Relaxed structures: PbSe2

In PbSe2, one Se atom in 16 was replaced by N, Si or Ge. All runs used one cell of 24 atoms, in which the atoms and the lattice relaxed.

PbSe2 (I4/mcm), relaxed in AM05 (VASP):
{"group": "I4/mcm", "cell": {"a": 6.385, "c": 7.753}, "sites": [["Pb", "4a", 0, 0, 0.25], ["Se", "8h", 0.1322, 0.3678, 0.5]]}

PbSe2 (I4/mcm), relaxed in vdW-DF2 (VASP):
{"group": "I4/mcm", "cell": {"a": 6.714, "c": 8.159}, "sites": [["Pb", "4a", 0, 0, 0.25], ["Se", "8h", 0.1307, 0.3693, 0.5]]}

N substituting for Se in PbSe2 (I4/mcm), 1 in 16, relaxed in r2SCAN (VASP):
{"group": "Imm2", "cell": {"a": 8.923, "b": 15.593, "c": 9.097}, "sites": [["N", "2b", 0, 0.5, 0.3548], ["Pb", "8e", 0.2153, 0.3883, 0.2696], ["Pb", "8e", 0.2451, 0.3719, 0.7513], ["Se", "2a", 0, 0, 0.3824], ["Se", "2a", 0, 0, 0.6421], ["Se", "2b", 0, 0.5, 0.5638], ["Se", "4c", 0.132, 0.5, 0.9867], ["Se", "4c", 0.135, 0, 0.0129], ["Se", "4d", 0, 0.2416, 0.8664], ["Se", "4d", 0, 0.2477, 0.126], ["Se", "8e", 0.1324, 0.2476, 0.4972]]}

N substituting for Se in PbSe2 (I4/mcm), 1 in 16, relaxed in PBEsol (Quantum ESPRESSO):
{"group": "Imm2", "cell": {"a": 8.728, "b": 15.469, "c": 8.946}, "sites": [["N", "2a", 0, 0, 0.6516], ["Pb", "8e", 0.2174, 0.112, 0.7331], ["Pb", "8e", 0.2429, 0.1279, 0.2504], ["Se", "2a", 0, 0, 0.4399], ["Se", "2b", 0, 0.5, 0.3511], ["Se", "2b", 0, 0.5, 0.6173], ["Se", "4c", 0.1359, 0, 0.013], ["Se", "4c", 0.1404, 0.5, 0.9839], ["Se", "4d", 0, 0.2538, 0.8706], ["Se", "4d", 0, 0.2615, 0.1362], ["Se", "8e", 0.1362, 0.2547, 0.4997]]}

N substituting for Se in PbSe2 (I4/mcm), 1 in 16, relaxed in AM05 (VASP):
{"group": "Imm2", "cell": {"a": 8.752, "b": 15.529, "c": 8.967}, "sites": [["N", "2a", 0, 0, 0.6516], ["Pb", "8e", 0.2166, 0.1113, 0.7324], ["Pb", "8e", 0.2438, 0.1282, 0.2499], ["Se", "2a", 0, 0, 0.4403], ["Se", "2b", 0, 0.5, 0.3517], ["Se", "2b", 0, 0.5, 0.6168], ["Se", "4c", 0.1354, 0, 0.0139], ["Se", "4c", 0.1403, 0.5, 0.9835], ["Se", "4d", 0, 0.253, 0.8708], ["Se", "4d", 0, 0.2606, 0.1355], ["Se", "8e", 0.1357, 0.2534, 0.5008]]}

N substituting for Se in PbSe2 (I4/mcm), 1 in 16, relaxed in vdW-DF2 (VASP):
{"group": "Imm2", "cell": {"a": 9.282, "b": 16.331, "c": 9.439}, "sites": [["N", "2a", 0, 0, 0.6442], ["Pb", "8e", 0.2153, 0.1109, 0.7293], ["Pb", "8e", 0.2476, 0.129, 0.2451], ["Se", "2a", 0, 0, 0.4365], ["Se", "2b", 0, 0.5, 0.3574], ["Se", "2b", 0, 0.5, 0.6181], ["Se", "4c", 0.1323, 0, 0.0161], ["Se", "4c", 0.1366, 0.5, 0.9869], ["Se", "4d", 0, 0.2507, 0.8751], ["Se", "4d", 0, 0.2565, 0.1363], ["Se", "8e", 0.1328, 0.2504, 0.5043]]}

Ge substituting for Se in PbSe2 (I4/mcm), 1 in 16, relaxed in r2SCAN (VASP):
{"group": "Imm2", "cell": {"a": 9.056, "b": 15.616, "c": 9.222}, "sites": [["Ge", "2a", 0, 0, 0.6424], ["Pb", "8e", 0.2436, 0.124, 0.7459], ["Pb", "8e", 0.2474, 0.1259, 0.2485], ["Se", "2a", 0, 0, 0.3854], ["Se", "2b", 0, 0.5, 0.3648], ["Se", "2b", 0, 0.5, 0.6226], ["Se", "4c", 0.1304, 0, 0.0055], ["Se", "4c", 0.1319, 0.5, 0.9952], ["Se", "4d", 0, 0.2519, 0.8706], ["Se", "4d", 0, 0.2534, 0.1278], ["Se", "8e", 0.1308, 0.2511, 0.5022]]}

Ge substituting for Se in PbSe2 (I4/mcm), 1 in 16, relaxed in PBEsol (Quantum ESPRESSO):
{"group": "Imm2", "cell": {"a": 8.853, "b": 15.542, "c": 9.064}, "sites": [["Ge", "2a", 0, 0, 0.6462], ["Pb", "8e", 0.2438, 0.124, 0.7472], ["Pb", "8e", 0.2463, 0.1248, 0.2498], ["Se", "2a", 0, 0, 0.3812], ["Se", "2b", 0, 0.5, 0.3607], ["Se", "2b", 0, 0.5, 0.6254], ["Se", "4c", 0.1339, 0, 0.0027], ["Se", "4c", 0.1368, 0.5, 0.9963], ["Se", "4d", 0, 0.2524, 0.867], ["Se", "4d", 0, 0.2529, 0.1301], ["Se", "8e", 0.1343, 0.2505, 0.5016]]}

Ge substituting for Se in PbSe2 (I4/mcm), 1 in 16, relaxed in AM05 (VASP):
{"group": "Imm2", "cell": {"a": 8.877, "b": 15.601, "c": 9.082}, "sites": [["Ge", "2a", 0, 0, 0.6458], ["Pb", "8e", 0.2442, 0.1241, 0.7475], ["Pb", "8e", 0.2464, 0.1248, 0.2498], ["Se", "2a", 0, 0, 0.3806], ["Se", "2b", 0, 0.5, 0.3617], ["Se", "2b", 0, 0.5, 0.6254], ["Se", "4c", 0.1334, 0, 0.0021], ["Se", "4c", 0.1364, 0.5, 0.9964], ["Se", "4d", 0, 0.2523, 0.8673], ["Se", "4d", 0, 0.2527, 0.1295], ["Se", "8e", 0.1339, 0.2502, 0.5018]]}

Ge substituting for Se in PbSe2 (I4/mcm), 1 in 16, relaxed in vdW-DF2 (VASP):
{"group": "Imm2", "cell": {"a": 9.435, "b": 16.322, "c": 9.576}, "sites": [["Ge", "2a", 0, 0, 0.6343], ["Pb", "8e", 0.248, 0.3745, 0.2518], ["Pb", "8e", 0.2497, 0.1257, 0.2497], ["Se", "2a", 0, 0, 0.3788], ["Se", "2b", 0, 0.5, 0.3669], ["Se", "2b", 0, 0.5, 0.6273], ["Se", "4c", 0.1304, 0, 0.0007], ["Se", "4c", 0.1335, 0.5, 0.9961], ["Se", "4d", 0, 0.252, 0.868], ["Se", "4d", 0, 0.2533, 0.1277], ["Se", "8e", 0.1313, 0.2502, 0.5004]]}
